Relaxed structures: In3GaSb4

In In3GaSb4, every Sb atom was replaced by P or As. Each began in the structure of In3GaSb4, and the atoms and the lattice relaxed within its symmetry.

In3GaP4 (P-43m), relaxed in LDA (VASP):
{"group": "P-43m", "cell": {"a": 5.723}, "sites": [["Ga", "1a", 0, 0, 0], ["In", "3c", 0, 0.5, 0.5], ["P", "4e", 0.2389, 0.2389, 0.7611]]}

In3GaAs4 (P-43m), held on the lattice of In3GaSb4, relaxed in LDA (VASP):
{"group": "P-43m", "cell": {"a": 6.362}, "sites": [["As", "4e", 0.2413, 0.2413, 0.7587], ["Ga", "1a", 0, 0, 0], ["In", "3c", 0, 0.5, 0.5]]}
